Crystal record: Zn2SbBr (P3m1)

This crystal was modelled from Zn2AsBr (P3m1; itself made from CdS by substitution) by replacing As by Sb.

Method
PBE+D3(BJ): plane-wave DFT (VASP), gave the structure

Computing times, on virtual CPUs of a shared server
Method | k-points | One run
PBE+D3(BJ) (VASP) | 10×10×5 | 62 s on 1 CPU
LAK (VASP) | 10×10×5 | 8.7 min on 1 CPU
One run is the wall time to compute the 4-atom cell from scratch, at fixed geometry with those k-points, plus any analysis of its bands, orbitals and charges, which differs between methods.

A machine-learned potential finds that this structure, once disturbed, distorts and gains at least 12 meV per atom. The density of states is a broadened average over interpolated bands, and can be 20% or more from the value at the Fermi level itself. The formation energy's elemental references include the Br2 molecule. The Fermi velocity is from interpolated bands, which at times puts it 10 to 20% too low.

Structure
The crystal is trigonal (P3m1). Its primitive cell in POSCAR format:
Zn2SbBr
1.0
4.3989 0 0
-2.1995 3.8096 0
0 0 6.8636
Zn Sb Br
2 1 1
Direct
0 0 0.5318
0.6667 0.3333 0.947
0 0 0.9029
0.6667 0.3333 0.3723

Properties
Property | PBE+D3(BJ)
Formation energy (eV/atom) | −0.205
Volume per atom (Å³) | 28.76
Density of states at E_F (states/eV per atom) | 0.16
Highest phonon at Γ (cm⁻¹) | 224
Mean Fermi velocity (10⁵ m/s) | 3.8

It has no band gap in PBE+D3(BJ), and the states at the Fermi level are mainly Sb p and Zn p. With 13×13×7 k-points in place of 10×10×5, PBE+D3(BJ) gives a mean Fermi velocity of 4.2 × 10⁵ m/s.

Stability
At 0 K, PBE+D3(BJ) finds no imaginary vibration at the zone centre.